Computed properties of B7AlAs2Sb6 (Pm)

This crystal was derived from Ga7AlAs2Sb6 (Pm; itself made from GaSb by substitution) by replacing Ga by B.

r2SCAN: meta-GGA DFT (VASP), gave the structure
HSE06: hybrid DFT (VASP), at the r2SCAN geometry
PBEsol: plane-wave DFT (VASP), relaxed for itself
PET-MAD-S 1.6: machine-learned potential, relaxed for itself

Computing times, on virtual CPUs of a shared AMD EPYC server
Method | k-points | One run
r2SCAN (VASP) | 4×8×3 | not given
r2SCAN (GPAW) | 4×8×3 | 22 min on 8 CPUs
PBEsol (VASP) | 4×8×3 | not given
mTASK (VASP) | 4×8×3 | not given
r2SCAN+D4 (VASP) | 4×8×3 | not given
HSE06 (VASP) | 2×5×2 | not given
PET-MAD-S 1.6 | n/a | under 1 s on 1 CPU
One run is the wall time to compute the 16-atom cell from scratch, at fixed geometry with those k-points, plus any analysis of its bands, orbitals and charges, which differs between methods.

Spin-orbit coupling is left out of the properties listed below, though the crystal holds Sb. The density of states is a broadened average over interpolated bands, and can be 20% or more from the value at the Fermi level itself.

The crystal is monoclinic (Pm). Its primitive cell in POSCAR format:
B7AlAs2Sb6
1.0
7.492 0 0.0129
0 3.7083 0
0.0061 0 10.5425
Al B As Sb
1 7 2 6
Direct
0.0168 0 0.0085
0.4892 0 0.9962
0.2638 0.5 0.2442
0.7412 0.5 0.2564
0.4975 0 0.4979
0.0014 0 0.5029
0.7247 0.5 0.7522
0.2693 0.5 0.7487
0.2775 0 0.1326
0.4922 0.5 0.8774
0.7286 0 0.1326
0.4986 0.5 0.3787
0.0026 0.5 0.372
0.7381 0 0.625
0.259 0 0.6247
0.9994 0.5 0.8499

Band gap (eV): r2SCAN gives 0.06, HSE06 gives 0.45, PBEsol gives 0.00
Formation energy (eV/atom): r2SCAN gives 0.299, PBEsol gives 0.358, PET-MAD-S 1.6 gives 0.271
Volume per atom (Å³): r2SCAN gives 18.31, PBEsol gives 18.04, PET-MAD-S 1.6 gives 18.12
Bulk modulus (GPa): PET-MAD-S 1.6 gives 97
Density of states within 0.4 eV of E_F (states/eV per atom): PBEsol gives 0.09

At 0 K, PET-MAD-S 1.6 finds no imaginary vibration in a supercell of 32 atoms. In r2SCAN it is unstable against its elements.